Relaxed structures: KNbO3

Superlattices of KNbO3 and KTaO3 were built with (001) interfaces. Each has n planes of Nb and then n of Ta, and n was varied. Each stands free: its atoms and lattice relaxed, so the two kinds of layer share one in-plane lattice. The two pure crystals are given unstrained, in the same structure.

K2TaNbO6 (Pmm2), 1 + 1 superlattice, relaxed in PBE (VASP):
{"group": "Pmm2", "cell": {"a": 4.007, "b": 5.74, "c": 5.757}, "sites": [["K", "1c", 0.5, 0, 0.4844], ["K", "1d", 0.5, 0.5, 0.9879], ["Nb", "1b", 0, 0.5, 0.4988], ["O", "1c", 0.5, 0, 0.9675], ["O", "1d", 0.5, 0.5, 0.4705], ["O", "2g", 0, 0.2473, 0.2196], ["O", "2g", 0, 0.2529, 0.7195], ["Ta", "1a", 0, 0, 0.9968]]}

K2TaNbO6 (Pmm2), 2 + 2 superlattice, relaxed in PBE (VASP):
{"group": "Pmm2", "cell": {"a": 4.007, "b": 5.74, "c": 11.514}, "sites": [["K", "1c", 0.5, 0, 0.2447], ["K", "1c", 0.5, 0, 0.7415], ["K", "1d", 0.5, 0.5, 0.4929], ["K", "1d", 0.5, 0.5, 0.9932], ["Nb", "1a", 0, 0, 0.4993], ["Nb", "1b", 0, 0.5, 0.7495], ["O", "1c", 0.5, 0, 0.4853], ["O", "1c", 0.5, 0, 0.9836], ["O", "1d", 0.5, 0.5, 0.2339], ["O", "1d", 0.5, 0.5, 0.735], ["O", "2g", 0, 0.2466, 0.61], ["O", "2g", 0, 0.2479, 0.1096], ["O", "2g", 0, 0.2528, 0.3598], ["O", "2g", 0, 0.2528, 0.8597], ["Ta", "1a", 0, 0, 0.9985], ["Ta", "1b", 0, 0.5, 0.2484]]}

KTaO3 (Amm2), relaxed in PBE (VASP):
{"group": "Amm2", "cell": {"a": 4.026, "b": 5.703, "c": 5.705}, "sites": [["K", "2b", 0.5, 0, 0.4812], ["O", "2b", 0.5, 0, 0.9752], ["O", "4d", 0, 0.2495, 0.2249], ["Ta", "2a", 0, 0, 0.9857]]}
